Computed properties of Pd3Sn7 (Im-3m)

This crystal was modelled from Pd3In7 (Im-3m) by replacing In by Sn.

We optimised the atoms and lattice with plane-wave r2SCAN in VASP, keeping the symmetry. For comparison we relaxed it with PBEsol (VASP), the machine-learned potential PET-OMat-S and mBEEF (VASP).

Computing times, on virtual CPUs of a shared AMD EPYC server
Method | k-points | One run
r2SCAN (VASP) | 5×5×5 | not given
PBEsol (VASP) | 5×5×5 | not given
MS2 (VASP) | 5×5×5 | not given
mBEEF (VASP) | 5×5×5 | not given
PET-OMat-S | n/a | under 1 s on 1 CPU
PBEsol+DMFT (w2dynamics) | 4×4×4 | 7.7 min on 8 CPUs
One run is the wall time to compute the 20-atom cell from scratch, at fixed geometry with those k-points, plus any analysis of its bands, orbitals and charges, which differs between methods. DMFT's k-points and times are for primitive cells, which can have fewer atoms, and one run covers its bands and all the iterations of its loop.

mBEEF is a meta-GGA that was fitted to molecules, solids and adsorption together. The density of states is a broadened average over interpolated bands, and can be 20% or more from the value at the Fermi level itself.

data_Pd3Sn7
_symmetry_space_group_name_H-M 'Im-3m'
_symmetry_Int_Tables_number 229
_cell_length_a 9.683
_cell_length_b 9.683
_cell_length_c 9.683
_cell_angle_alpha 90
_cell_angle_beta 90
_cell_angle_gamma 90
loop_
_atom_site_label
_atom_site_fract_x
_atom_site_fract_y
_atom_site_fract_z
Pd1 0 0 0.3366
Sn1 0 0.25 0.5
Sn2 0.1641 0.1641 0.1641

At 0 K, PET-OMat-S finds a vibration that is very soft or unstable.

Method | Formation energy (eV/atom) | Volume per atom (Å³) | Bulk modulus (GPa) | Density of states within 0.4 eV of E_F (states/eV per atom)
r2SCAN | −0.192 | 22.70 | n/a | 0.50
PBEsol | −0.330 | 22.12 | n/a | 0.51
PET-OMat-S | −0.294 | 23.31 | 71 | n/a
mBEEF | −0.309 | 22.19 | n/a | 0.49

It has no band gap in r2SCAN, and the states at the Fermi level are mainly Sn p and Pd d. Dynamical mean-field theory (PBEsol+DMFT in w2dynamics; U = 5.1 eV and J = 0.7 eV on Pd d) describes the paramagnet at 600 K. Such results depend on U and J. The paramagnet is a Fermi liquid. It has a mass enhancement of 1.0 and no large unscreened d moment.